Computed properties of La4PdRh3 (Cm)

La4PdRh3 was derived from LaRh (Cmcm) by replacing 25% of the Rh by Pd in an ordered pattern.

The geometry is from r2SCAN (our DFT code, 500 eV cutoff) under symmetry constraints. Values from PBEsol (our DFT code) and the machine-learned potential MACE-MPA-0 follow a separate relaxation.

Computing times, on virtual CPUs of a shared AMD EPYC server
Method | k-points | One run
r2SCAN (our DFT code) | 7×7×7 | 3.5 min on 1 CPU
PBEsol (our DFT code) | 7×7×7 | 2 min on 1 CPU
LAK (VASP) | 7×7×7 | not given
MACE-MPA-0 | n/a | under 1 s on 1 CPU
One run is the wall time to compute the 8-atom cell from scratch, at fixed geometry with those k-points, plus any analysis of its bands, orbitals and charges, which differs between methods.

The density of states is a broadened average over interpolated bands, and can be 20% or more from the value at the Fermi level itself.

The crystal is monoclinic (Cm). Its primitive cell in extended XYZ format, in Å:
8
Lattice="3.9973 -0.0232 4.2538 -3.9973 0.0232 4.2538 2.0315 -5.6733 0" pbc="T T T"
Pd 1.984 -0.952 3.19
Rh -1.961 -1.037 3.19
Rh 0.017 -4.613 5.316
Rh 4.015 -4.636 5.319
La 1.969 -4.192 3.19
La 2.052 -4.093 7.444
La 0.025 -1.585 5.359
La 0.025 -1.585 1.021

Property | r2SCAN | PBEsol | MACE-MPA-0
Formation energy (eV/atom) | −0.808 | −0.706 | −0.789
Volume per atom (Å³) | 24.07 | 23.07 | 24.47
Bulk modulus (GPa) | 78 | 85 | 70
Density of states within 0.4 eV of E_F (states/eV per atom) | 0.46 | 0.49 | n/a
Shear modulus (GPa) | 19 | 20 | 18
Debye temperature from elasticity (K) | 174 | 179 | 173

It has no band gap in r2SCAN.

At 0 K, PBEsol finds no imaginary vibration at the zone centre. Its r2SCAN energy of mixing from LaRh and LaPd in the Cmcm structure is −16 meV/atom.